Relaxed structures: BiInS3

In BiInS3, every In atom was replaced by Al, Sc or Ga. Each began in the structure of BiInS3, and the atoms and the lattice relaxed within its symmetry.

BiInS3 (P21/m), relaxed in r2SCAN (our DFT code):
{"group": "P2_1/m", "cell": {"a": 6.605, "b": 3.899, "c": 10.006, "beta": 90.22}, "sites": [["Bi", "2e", 0.0941, 0.25, 0.655], ["In", "2e", 0.2535, 0.75, 0.9975], ["S", "2e", 0.0812, 0.25, 0.1462], ["S", "2e", 0.2498, 0.75, 0.5033], ["S", "2e", 0.4125, 0.25, 0.858]]}

BiInS3 (P21/m), relaxed in LDA (CP2K):
{"group": "P2_1/m", "cell": {"a": 6.445, "b": 3.857, "c": 9.656, "beta": 93.77}, "sites": [["Bi", "2e", 0.1121, 0.75, 0.3523], ["In", "2e", 0.2575, 0.25, 0.0089], ["S", "2e", 0.0695, 0.75, 0.8506], ["S", "2e", 0.2562, 0.25, 0.5275], ["S", "2e", 0.4335, 0.75, 0.1501]]}

BiAlS3 (P21/m), relaxed in r2SCAN (our DFT code):
{"group": "P2_1/m", "cell": {"a": 6.033, "b": 3.658, "c": 11.001, "beta": 102.05}, "sites": [["Al", "2e", 0.2378, 0.75, 0.0063], ["Bi", "2e", 0.0533, 0.25, 0.6706], ["S", "2e", 0.1256, 0.25, 0.128], ["S", "2e", 0.2744, 0.75, 0.5784], ["S", "2e", 0.366, 0.25, 0.8875]]}

BiAlS3 (P21/m), relaxed in LDA (CP2K):
{"group": "P2_1/m", "cell": {"a": 5.939, "b": 3.623, "c": 10.526, "beta": 98.18}, "sites": [["Al", "2e", 0.2411, 0.75, 0.0028], ["Bi", "2e", 0.0599, 0.25, 0.6669], ["S", "2e", 0.1139, 0.25, 0.1302], ["S", "2e", 0.2841, 0.75, 0.5585], ["S", "2e", 0.3803, 0.25, 0.8827]]}

BiGaS3 (P21/m), relaxed in r2SCAN (our DFT code) (doubtful: two programs disagree under PBEsol):
{"group": "P2_1/m", "cell": {"a": 5.612, "b": 3.898, "c": 12.364, "beta": 99.86}, "sites": [["Bi", "2e", 0.2302, 0.25, 0.6156], ["Ga", "2e", 0.4203, 0.75, 0.8995], ["S", "2e", 0.1119, 0.75, 0.7636], ["S", "2e", 0.2314, 0.75, 0.453], ["S", "2e", 0.3338, 0.75, 0.0787]]}

BiGaS3 (P21/m), relaxed in LDA (CP2K) (doubtful: it relaxed to a cell whose proportions differ from the given one's by over 8%):
{"group": "P2_1/m", "cell": {"a": 5.598, "b": 3.847, "c": 11.197, "beta": 90.38}, "sites": [["Bi", "2e", 0.221, 0.25, 0.6114], ["Ga", "2e", 0.4154, 0.75, 0.8985], ["S", "2e", 0.1007, 0.75, 0.7803], ["S", "2e", 0.243, 0.75, 0.4314], ["S", "2e", 0.3435, 0.75, 0.1037]]}

BiScS3 (P21/m), held on the lattice of BiInS3, relaxed in LDA (CP2K):
{"group": "P2_1/m", "cell": {"a": 6.445, "b": 3.858, "c": 9.656, "beta": 93.75}, "sites": [["Bi", "2e", 0.1147, 0.75, 0.352], ["S", "2e", 0.0626, 0.75, 0.8556], ["S", "2e", 0.2552, 0.25, 0.5276], ["S", "2e", 0.4205, 0.75, 0.1374], ["Sc", "2e", 0.257, 0.25, 0.9978]]}
